AlGa11 (Cm)

This crystal was modelled from B (R-3m) by replacing B by Ga, then replacing 8.33% of the Ga by Al in an ordered pattern.

Method
The DFT code relaxed the cell in r2SCAN, with the DFT code's soft PAW datasets, plane waves to 500 eV, Gaussian smearing of 0.1 eV. A copy was also relaxed with the hybrid HSE06, PBEsol and the machine-learned potential PET-OMAD-S.

Computing times, on virtual CPUs of a shared AMD EPYC server
Method | k-points | One run
r2SCAN | 5×5×5 | 2.8 min on 1 CPU
PBEsol | 5×5×5 | 93 s on 1 CPU
r2SCAN+SOC | 5×5×5 | 3.7 min on 2 CPUs
HSE06 | 5×5×5 | 1.7 min on 8 CPUs
PET-OMAD-S | n/a | under 1 s on 1 CPU
One run is the wall time to compute the 12-atom cell from scratch, at fixed geometry with those k-points, plus any analysis of its bands, orbitals and charges, which differs between methods.

HSE06 tends to make a metal's bands too wide and its moments too large, so a GGA is often nearer to measurement. The density of states is a broadened average over interpolated bands, and can be 20% or more from the value at the Fermi level itself.

Structure
Monoclinic, Cm (No. 8), with a = 12.161 Å, b = 6.978 Å, c = 7.419 Å, β = 123.9°
Al 2a (0.4833, 0, 0.823)
Ga 2a (0.5176, 0, 0.181), 4b (0.1698, 0.314, 0.822), 4b (0.3302, 0.186, 0.177), 2a (0.7332, 0, 0.584), 2a (0.2665, 0, 0.415), 4b (0.4233, 0.308, 0.577), 4b (0.0764, 0.192, 0.422)

Stability
At 0 K, r2SCAN finds no imaginary vibration at the zone centre. In r2SCAN it is unstable against its elements.

Properties
Property | r2SCAN | HSE06 | PBEsol | PET-OMAD-S
Formation energy (eV/atom) | 0.068 | 0.076 | 0.094 | 0.073
Volume per atom (Å³) | 21.79 | 22.29 | 21.65 | 21.45
Bulk modulus (GPa) | n/a | n/a | 51 | 49
Density of states within 0.4 eV of E_F (states/eV per atom) | 0.23 | 0.19 | 0.27 | n/a

It has no band gap in r2SCAN, and the states at the Fermi level are mainly Ga p. It has none in HSE06 either.